Relaxed structures: CeCoGe3

In CeCoGe3, one Ce atom in 5 was replaced by Zr, Ba or Hf. All runs used one cell of 25 atoms, in which the atoms and the lattice relaxed.

CeCoGe3 (I4mm), relaxed in r2SCAN:
{"group": "I4mm", "cell": {"a": 4.287, "c": 9.693}, "sites": [["Ce", "2a", 0, 0, 0.0019], ["Co", "2a", 0, 0, 0.3285], ["Ge", "2a", 0, 0, 0.5627], ["Ge", "4b", 0, 0.5, 0.2384]]}

CeCoGe3 (I4mm), relaxed in r2SCAN+SOC:
{"group": "I4mm", "cell": {"a": 4.287, "c": 9.699}, "sites": [["Ce", "2a", 0, 0, 0.0019], ["Co", "2a", 0, 0, 0.3286], ["Ge", "2a", 0, 0, 0.5626], ["Ge", "4b", 0, 0.5, 0.2384]]}

CeCoGe3 (I4mm), relaxed in HSE12s (doubtful: the cells may be in different spin or electronic states, so their differences needn't come from the stated change):
{"group": "I4mm", "cell": {"a": 4.25, "c": 9.547}, "sites": [["Ce", "2a", 0, 0, 0.0046], ["Co", "2a", 0, 0, 0.3257], ["Ge", "2a", 0, 0, 0.5612], ["Ge", "4b", 0, 0.5, 0.2392]]}

Zr substituting for Ce in CeCoGe3 (I4mm), 1 in 5, relaxed in r2SCAN:
{"group": "I4", "cell": {"a": 9.537, "c": 9.674}, "sites": [["Ce", "8c", 0.1001, 0.301, 0.5009], ["Co", "2a", 0, 0, 0.3266], ["Co", "8c", 0.0982, 0.2988, 0.828], ["Ge", "2a", 0, 0, 0.5602], ["Ge", "4b", 0, 0.5, 0.2361], ["Ge", "8c", 0.099, 0.8035, 0.7379], ["Ge", "8c", 0.0995, 0.2948, 0.0616], ["Ge", "8c", 0.1001, 0.7999, 0.2391], ["Zr", "2a", 0, 0, 0.0207]]}

Zr substituting for Ce in CeCoGe3 (I4mm), 1 in 5, relaxed in PBEsol:
{"group": "I4", "cell": {"a": 9.463, "c": 9.616}, "sites": [["Ce", "8c", 0.1003, 0.3008, 0.4995], ["Co", "2a", 0, 0, 0.3271], ["Co", "8c", 0.098, 0.2987, 0.8293], ["Ge", "2a", 0, 0, 0.5602], ["Ge", "4b", 0, 0.5, 0.2365], ["Ge", "8c", 0.0992, 0.8033, 0.7379], ["Ge", "8c", 0.0996, 0.2958, 0.0625], ["Ge", "8c", 0.1003, 0.7998, 0.2393], ["Zr", "2a", 0, 0, 0.0152]]}

Zr substituting for Ce in CeCoGe3 (I4mm), 1 in 5, relaxed in r2SCAN+SOC:
{"group": "I4", "cell": {"a": 9.538, "c": 9.678}, "sites": [["Ce", "8c", 0.1, 0.301, 0.5008], ["Co", "2a", 0, 0, 0.3265], ["Co", "8c", 0.0981, 0.2987, 0.8282], ["Ge", "2a", 0, 0, 0.56], ["Ge", "4b", 0, 0.5, 0.2362], ["Ge", "8c", 0.099, 0.8036, 0.7379], ["Ge", "8c", 0.0994, 0.2949, 0.0616], ["Ge", "8c", 0.1003, 0.7999, 0.239], ["Zr", "2a", 0, 0, 0.0207]]}

Zr substituting for Ce in CeCoGe3 (I4mm), 1 in 5, relaxed in HSE12s (doubtful: the cells may be in different spin or electronic states, so their differences needn't come from the stated change):
{"group": "I4", "cell": {"a": 9.47, "c": 9.592}, "sites": [["Ce", "8c", 0.1025, 0.304, 0.5033], ["Co", "2a", 0, 0, 0.326], ["Co", "8c", 0.0998, 0.2997, 0.8254], ["Ge", "2a", 0, 0, 0.5595], ["Ge", "4b", 0, 0.5, 0.2367], ["Ge", "8c", 0.0982, 0.8036, 0.7387], ["Ge", "8c", 0.0996, 0.2924, 0.059], ["Ge", "8c", 0.0999, 0.8007, 0.2415], ["Zr", "2a", 0, 0, 0.0189]]}

Zr substituting for Ce in CeCoGe3 (I4mm), 1 in 5, relaxed in HSE06 (doubtful: the cells may be in different spin or electronic states, so their differences needn't come from the stated change):
{"group": "I4", "cell": {"a": 9.471, "c": 9.641}, "sites": [["Ce", "8c", 0.1031, 0.3033, 0.5026], ["Co", "2a", 0, 0, 0.3277], ["Co", "8c", 0.0994, 0.2995, 0.8267], ["Ge", "2a", 0, 0, 0.5603], ["Ge", "4b", 0, 0.5, 0.236], ["Ge", "8c", 0.0986, 0.8033, 0.7377], ["Ge", "8c", 0.0992, 0.8004, 0.241], ["Ge", "8c", 0.0999, 0.2932, 0.0597], ["Zr", "2a", 0, 0, 0.0185]]}
